Relaxed structures: LaYAl2O6

In LaYAl2O6, every Al atom was replaced by Sc or Ga. Each began in the structure of LaYAl2O6, and the atoms and the lattice relaxed within its symmetry.

LaYSc2O6 (R32), unstable to distortion according to a learned potential, relaxed in PBEsol (VASP):
{"group": "R32", "cell": {"a": 5.677, "c": 13.645}, "sites": [["La", "3b", 0, 0, 0.5], ["O", "9d", 0, 0.3861, 0], ["O", "9e", 0, 0.5919, 0.5], ["Sc", "6c", 0, 0, 0.2506], ["Y", "3a", 0, 0, 0]]}

LaYGa2O6 (R32), unstable to distortion according to a learned potential, relaxed in PBEsol (VASP):
{"group": "R32", "cell": {"a": 5.478, "c": 13.091}, "sites": [["Ga", "6c", 0, 0, 0.2502], ["La", "3b", 0, 0, 0.5], ["O", "9d", 0, 0.4075, 0], ["O", "9e", 0, 0.5704, 0.5], ["Y", "3a", 0, 0, 0]]}

LaYGa2O6 (R32), held on the lattice of LaYAl2O6, relaxed in PBEsol (VASP):
{"group": "R32", "cell": {"a": 5.309, "c": 12.852}, "sites": [["Ga", "6c", 0, 0, 0.2506], ["La", "3b", 0, 0, 0.5], ["O", "9d", 0, 0.4128, 0], ["O", "9e", 0, 0.5637, 0.5], ["Y", "3a", 0, 0, 0]]}
